Tetragonal ZrIn2Si from first principles

This crystal was modelled from ZrIn2Ga (I4/mmm) by replacing Ga by Si.

Structure relaxed by r2SCAN in our DFT code. Relaxed separately: the hybrid HSE06 (our DFT code).

Computing times, on virtual CPUs of a shared Intel Xeon server
Method | k-points | One run
r2SCAN (our DFT code) | 9×9×9 | 40 s on 1 CPU
TPSS (VASP) | 9×9×9 | not given
SCAN+rVV10 (VASP) | 9×9×9 | not given
HSE06 (our DFT code) | 7×7×7 | 38 s on 2 CPUs
One run is the wall time to compute the 4-atom cell from scratch, at fixed geometry with those k-points, plus any analysis of its bands, orbitals and charges, which differs between methods.

The plasma energy is the unscreened one, from the bands' slopes on the Fermi surface, which was sampled on a fine grid of its own, and not on the k-mesh. It is not the plasmon's energy, which is shifted by transitions between bands. Among metals that have been measured, Drude fits to optical data mostly come within 10% of such values for simple and noble metals. They are up to about 40% lower for transition metals and their compounds, and lower still for strongly correlated ones. The mean over directions is a root mean square. The resistivity is only the part that phonons cause in a perfect, ordered crystal, by the Boltzmann equation with harmonic phonons and no thermal expansion. In tests, half of 74 compounds measured 1.1 to 2 times r2SCAN's value, or 1.2 to 2.1 times PBEsol's, in part from their defects. A quarter measured more, carbides often several times as much, and a few about a third less than was computed. The mean over directions is the inverse of the mean conductivity, and is near a polycrystal's value. HSE06 tends to make a metal's bands too wide and its moments too large, so a GGA is often nearer to measurement.

The crystal is tetragonal (I4/mmm). Its primitive cell in fractional coordinates:
a, b, c = 4.05, 4.05, 5.692 Å; α, β, γ = 110.84°, 69.16°, 90°
Si 0.5 0.5 0
Zr 0 0 0
In 0.75 0.75 0.5
In 0.25 0.25 0.5

Property | Method and value
Formation energy (eV/atom) | r2SCAN gives −0.230, HSE06 gives −0.231
Volume per atom (Å³) | r2SCAN gives 20.17, HSE06 gives 20.02
Resistivity from phonons at 300 K (mean over directions), in μΩ cm | r2SCAN gives 29.6
Drude plasma energy (mean over directions), in eV | r2SCAN gives 5.47

It has no band gap in r2SCAN. It has none in HSE06 either.

At 0 K, r2SCAN finds no imaginary vibration in a supercell of 256 atoms.